Relaxed structures: AgCuAs2S2

One point defect at a time was put into AgCuAs2S2: Cu-on-S antisite (next to 3 Ag and 1 As); Ag vacancy; Cu-on-Ag antisite. The perfect cell has 24 atoms. Its lattice was held, and the atoms relaxed.

A neutral Cu-on-S antisite (next to 3 Ag and 1 As) in AgCuAs2S2 (Pmn21), 24-atom cell, relaxed in PBE (VASP):
24
Lattice="-3.8899 0 -5.6967 3.8899 0 -5.6967 0 -11.8777 0" pbc="T T T"
As 0.035 -8.634 -10.447
S -0.027 -5.09 -10.373
S -0.07 -10.805 -9.755
As -0.048 -3.04 -9.298
Cu 0.001 -6.787 -8.792
Ag 1.945 -10.341 -8.339
Ag -1.945 -11.037 -7.981
As 1.945 -3.167 -7.66
As -1.945 -3.364 -7.614
S -1.945 -6.898 -7.5
S 1.945 -6.762 -7.506
Cu 1.945 -0.867 -7.505
S -1.945 -1.306 -6.654
As -1.945 -8.93 -6.423
As 1.945 -8.761 -6.382
Cu 1.945 -5.003 -6.02
Cu -1.945 -5.164 -5.926
Ag 0.404 -1.11 -5.423
Ag 3.486 -1.11 -5.423
As -0.035 -8.634 -4.75
S 0.027 -5.09 -4.676
S 0.07 -10.805 -4.058
As 0.048 -3.04 -3.602
Cu -0.001 -6.787 -3.096

A neutral Ag vacancy in AgCuAs2S2 (Pmn21), 24-atom cell, relaxed in PBE (VASP):
23
Lattice="-3.8899 0 -5.6967 3.8899 0 -5.6967 0 -11.8777 0" pbc="T T T"
Ag -0.14 -0.852 -10.951
As -0.032 -8.637 -10.543
S -0.003 -5.043 -10.422
S 0.163 -10.637 -9.576
As 0.002 -2.998 -9.34
Cu 0.004 -6.799 -8.875
Ag -1.945 -10.961 -8.241
As -1.945 -3.265 -7.66
As 1.945 -3.275 -7.655
S -1.945 -6.862 -7.583
S 1.945 -6.899 -7.563
S 1.945 -1.149 -7
S -1.945 -1.195 -6.782
As 1.945 -8.979 -6.559
As -1.945 -8.897 -6.496
Cu -1.945 -5.117 -6.015
Cu 1.945 -5.138 -6.01
Ag 0.14 -0.852 -5.254
As 0.032 -8.637 -4.846
S 0.003 -5.043 -4.725
S -0.163 -10.637 -3.88
As -0.002 -2.998 -3.643
Cu -0.004 -6.799 -3.178

A neutral Cu-on-Ag antisite in AgCuAs2S2 (Pmn21), 24-atom cell, relaxed in PBE (VASP):
24
Lattice="-3.8899 0 -5.6967 3.8899 0 -5.6967 0 -11.8777 0" pbc="T T T"
Ag -0.105 -0.946 -10.946
As -0.009 -8.619 -10.534
S -0.007 -5.047 -10.417
S 0.098 -10.686 -9.591
As -0.027 -3.008 -9.344
Cu -0.004 -6.798 -8.87
Cu 1.945 -10.818 -8.213
Ag -1.945 -10.971 -8.101
As -1.945 -3.318 -7.656
As 1.945 -3.163 -7.692
S -1.945 -6.87 -7.559
S 1.945 -6.886 -7.575
S 1.945 -0.966 -7.018
S -1.945 -1.242 -6.784
As 1.945 -8.968 -6.542
As -1.945 -8.904 -6.476
Cu 1.945 -5.087 -6.059
Cu -1.945 -5.131 -6
Ag 0.105 -0.946 -5.249
As 0.009 -8.619 -4.837
S 0.007 -5.047 -4.72
S -0.098 -10.686 -3.894
As 0.027 -3.008 -3.647
Cu 0.004 -6.798 -3.173
